Crystal record: K2Fe6O7 (Pnnm)

The starting structure is that of K2Zn6O7 (P42nm), with Zn replaced by Fe.

Method
VASP relaxed the atoms and the lattice in PBE+U, with PBE PAW potentials (O, K_sv, Fe_pv), a 520 eV cutoff, Gaussian smearing of 0.05 eV, U = 5.3 eV on Fe d and 2×2×6 k-points along the computed cell's own vectors. r2SCAN was run once at that geometry, with no U, from the same starting spins. The spins are collinear and spin–orbit coupling is left out, so no moment has an orbital part. An atom's moment is the part within a sphere round it, so the atoms' moments needn't add up to the cell's. In a test, such moments on V to Ni lay typically 0.2 to 0.4 μB from measured ordered moments. In a test, a search of spin orders like the one below ended with antiparallel spins for three in four known antiferromagnets, and with parallel ones for seven in eight ferromagnets.

Computing times, on virtual CPUs of a shared server
Method | k-points | Work | Runs | Total CPU time
PBE+U (VASP) | 2×2×6 | 1 cell of 30 atoms, relaxed | 11 | 21 h
r2SCAN (VASP) | 2×2×6 | 1 cell of 30 atoms, fixed geometry | 1 | 2.7 h
A total includes any relaxation, mostly from another method's geometry, and further runs for band edges, spin states, other properties or references, whose cells and meshes can differ.

The relaxed crystal lies within 0.1 Å of the higher symmetry P42/mnm. In a test of crystals so near a higher symmetry, about one in twenty had stopped over 1 meV per atom short of its minimum. The PBE+U formation energy is against the pure elements, each relaxed by the same method but with no U on Fe. It includes the fitted corrections of Wang et al. (2021) that the Materials Project uses: −0.687 eV for each O and −2.256 eV for each Fe. In a test on known compounds, such values lay typically 0.05 eV per atom from measured enthalpies, and over 0.18 in one case of ten. It doesn't show whether the crystal is stable against other compounds.

Structure
The crystal is orthorhombic (Pnnm). Its 30-atom cell in POSCAR format:
K2Fe6O7
1.0
10.8132 0 0
0 10.8584 0
0 0 3.6606
O K Fe
14 4 12
Direct
0.0235 0.3198 0.5009
0.1825 0.5222 0.0009
0.3175 0.0222 0.5009
0.8175 0.4778 0.0009
0.6947 0.3059 0.5009
0.5 0.5 0.0009
0.1947 0.1941 0.0009
0.3053 0.6941 0.5009
0.8053 0.8059 0.0009
0.9765 0.6802 0.5009
0.4765 0.8198 0.0009
0 0 0.5009
0.6825 0.9778 0.5009
0.5235 0.1802 0.0009
0.3636 0.3648 0.5009
0.8636 0.1352 0.0009
0.6364 0.6352 0.5009
0.1364 0.8648 0.0009
0.5968 0.1453 0.5009
0.0968 0.3547 0.0009
0.8726 0.8748 0.5009
0.1433 0.5969 0.5009
0.6274 0.3748 0.0009
0.9032 0.6453 0.0009
0.1274 0.1252 0.5009
0.3567 0.0969 0.0009
0.3726 0.6252 0.0009
0.4032 0.8547 0.5009
0.6433 0.9031 0.0009
0.8567 0.4031 0.5009

Spin moments in μB, in the same order of atoms:
PBE+U: 0.05 0.07 −0.07 −0.07 0.04 0.00 0.04 −0.04 −0.04 −0.05 −0.05 0.00 0.07 0.05 0.00 0.00 0.00 0.00 3.69 3.69 −3.69 3.69 3.69 −3.69 3.69 −3.69 −3.69 −3.69 3.69 −3.69
r2SCAN: −0.07 −0.15 0.15 0.15 −0.08 0.00 −0.08 0.08 0.08 0.07 0.07 0.00 −0.15 −0.07 0.00 0.00 0.00 0.00 −3.52 −3.52 3.53 −3.56 −3.53 3.52 −3.53 3.56 3.53 3.52 −3.56 3.56

Results
Net spin moment of the 30-atom cell: PBE+U gives 0.00 μB, r2SCAN gives 0.03 μB
Formation energy: PBE+U gives −1.480 eV/atom
Volume: PBE+U gives 14.33 Å³ per atom

In PBE+U the state given has antiparallel spins that cancel, and a gap at the computed k-points. Its spins started with sizes of 5 μB on Fe. The crystal was first relaxed from a start with parallel spins, and two other patterns of signs were then tried at that geometry. The lower lay 28 meV per atom of Fe below the first state, so it was relaxed in its turn and is the one given. The first had parallel spins, with a net moment of 48.00 μB for this cell. An order that wasn't tried may lie lower. The relaxation kept the symmetry of the atoms and their starting spins. Any distortions of under 0.02 Å were then averaged out. The crystal started in the space group P42nm and ended in Pnnm. That change may belong to this one state at 0 K, and need not be seen in a sample.